Relaxed structures: CuAlSe2

In CuAlSe2 at 0.5 GPa, every Al atom was replaced by Sc, Ga or In. Each began in the structure of CuAlSe2, and the atoms and the lattice relaxed at 0.5 GPa within its symmetry.

CuAlSe2 (Pm), at 0.5 GPa, relaxed in rVV10 (VASP):
{"group": "Pm", "cell": {"a": 3.924, "b": 3.924, "c": 5.613, "beta": 90.06}, "sites": [["Al", "1b", 0.5286, 0.5, 0.0006], ["Cu", "1a", 0.0258, 0, 0.0006], ["Se", "1a", 0.527, 0, 0.2783], ["Se", "1b", 0.0291, 0.5, 0.7229]]}

CuAlSe2 (Pm), at 0.5 GPa, relaxed in vdW-DF2 (VASP):
{"group": "Pm", "cell": {"a": 4.063, "b": 4.028, "c": 5.785, "beta": 91.29}, "sites": [["Al", "1b", 0.5505, 0.5, 0.0035], ["Cu", "1a", 0.9796, 0, 0.9948], ["Se", "1a", 0.5151, 0, 0.2688], ["Se", "1b", 0.0654, 0.5, 0.7353]]}

CuScSe2 (Pmm2), at 0.5 GPa, relaxed in rVV10 (VASP):
{"group": "Pmm2", "cell": {"a": 4.272, "b": 4.273, "c": 5.219}, "sites": [["Cu", "1a", 0, 0, 0.0006], ["Sc", "1d", 0.5, 0.5, 0.0006], ["Se", "1b", 0, 0.5, 0.7243], ["Se", "1c", 0.5, 0, 0.2769]]}

CuScSe2 (started in Pmm2), at 0.5 GPa, relaxed in LDA (our DFT code):
{"group": "P-4m2", "cell": {"a": 4.133, "c": 5.093}, "sites": [["Cu", "1a", 0, 0, 0], ["Sc", "1b", 0.5, 0.5, 0], ["Se", "2g", 0, 0.5, 0.7244]]}

CuScSe2 (Pmm2), at 0.5 GPa, relaxed in vdW-DF2 (VASP):
{"group": "Pmm2", "cell": {"a": 4.345, "b": 4.346, "c": 5.528}, "sites": [["Cu", "1a", 0, 0, 0.0005], ["Sc", "1d", 0.5, 0.5, 0.0007], ["Se", "1b", 0, 0.5, 0.737], ["Se", "1c", 0.5, 0, 0.2642]]}

CuScSe2 (started in Pmm2), at 0.5 GPa, relaxed in r2SCAN+D3(BJ) (our DFT code):
{"group": "P-4m2", "cell": {"a": 4.237, "c": 5.086}, "sites": [["Cu", "1a", 0, 0, 0], ["Sc", "1b", 0.5, 0.5, 0], ["Se", "2g", 0, 0.5, 0.7274]]}

CuGaSe2 (Pm), at 0.5 GPa, relaxed in rVV10 (VASP):
{"group": "Pm", "cell": {"a": 4.029, "b": 3.989, "c": 5.439, "beta": 91.56}, "sites": [["Cu", "1a", 0.9769, 0, 0.9961], ["Ga", "1b", 0.5567, 0.5, 0.0027], ["Se", "1a", 0.5059, 0, 0.2881], ["Se", "1b", 0.0711, 0.5, 0.7155]]}

CuGaSe2 (Pm), at 0.5 GPa, relaxed in LDA (our DFT code):
{"group": "Pm", "cell": {"a": 3.853, "b": 3.832, "c": 5.296, "beta": 91.09}, "sites": [["Cu", "1a", 0.99, 0, 0.999], ["Ga", "1b", 0.5514, 0.5, 0.0013], ["Se", "1a", 0.5077, 0, 0.2893], ["Se", "1b", 0.0615, 0.5, 0.7127]]}

CuGaSe2 (Pm), at 0.5 GPa, relaxed in r2SCAN+D3(BJ) (our DFT code):
{"group": "Pm", "cell": {"a": 3.912, "b": 3.884, "c": 5.467, "beta": 91.49}, "sites": [["Cu", "1a", 0.9843, 0, 0.9975], ["Ga", "1b", 0.552, 0.5, 0.002], ["Se", "1a", 0.5121, 0, 0.2801], ["Se", "1b", 0.0622, 0.5, 0.7228]]}

CuInSe2 (Pm), at 0.5 GPa, relaxed in rVV10 (VASP):
{"group": "Pm", "cell": {"a": 4.198, "b": 4.198, "c": 5.429, "beta": 90.04}, "sites": [["Cu", "1a", 0.9708, 0, 0.0005], ["In", "1b", 0.4737, 0.5, 0.0007], ["Se", "1a", 0.4712, 0, 0.3026], ["Se", "1b", 0.9737, 0.5, 0.6987]]}

CuInSe2 (Pm), at 0.5 GPa, relaxed in LDA (our DFT code):
{"group": "Pm", "cell": {"a": 4.034, "b": 4.034, "c": 5.275, "beta": 90.06}, "sites": [["Cu", "1a", 0.0261, 0, 0.0006], ["In", "1b", 0.5295, 0.5, 0.0006], ["Se", "1a", 0.5255, 0, 0.3045], ["Se", "1b", 0.0295, 0.5, 0.6967]]}

CuInSe2 (Pm), at 0.5 GPa, relaxed in vdW-DF2 (VASP):
{"group": "Pm", "cell": {"a": 4.362, "b": 4.349, "c": 5.597, "beta": 90.73}, "sites": [["Cu", "1a", 0.0601, 0, 0.002], ["In", "1b", 0.5043, 0.5, 0.9981], ["Se", "1a", 0.5463, 0, 0.7085], ["Se", "1b", 0.9999, 0.5, 0.289]]}

CuInSe2 (Pm), at 0.5 GPa, relaxed in r2SCAN+D3(BJ) (our DFT code):
{"group": "Pm", "cell": {"a": 4.114, "b": 4.114, "c": 5.411, "beta": 90.0}, "sites": [["Cu", "1a", 0.0273, 0, 0.0006], ["In", "1b", 0.5279, 0.5, 0.0006], ["Se", "1a", 0.5275, 0, 0.2941], ["Se", "1b", 0.0279, 0.5, 0.7071]]}

CuInSe2 (Pm), at 0.5 GPa, relaxed in HSE06+D3(BJ) (our DFT code):
{"group": "Pm", "cell": {"a": 4.112, "b": 4.113, "c": 5.117, "beta": 90.0}, "sites": [["Cu", "1a", 0.9723, 0, 0.0006], ["In", "1b", 0.4723, 0.5, 0.0006], ["Se", "1a", 0.4725, 0, 0.3059], ["Se", "1b", 0.9723, 0.5, 0.6953]]}
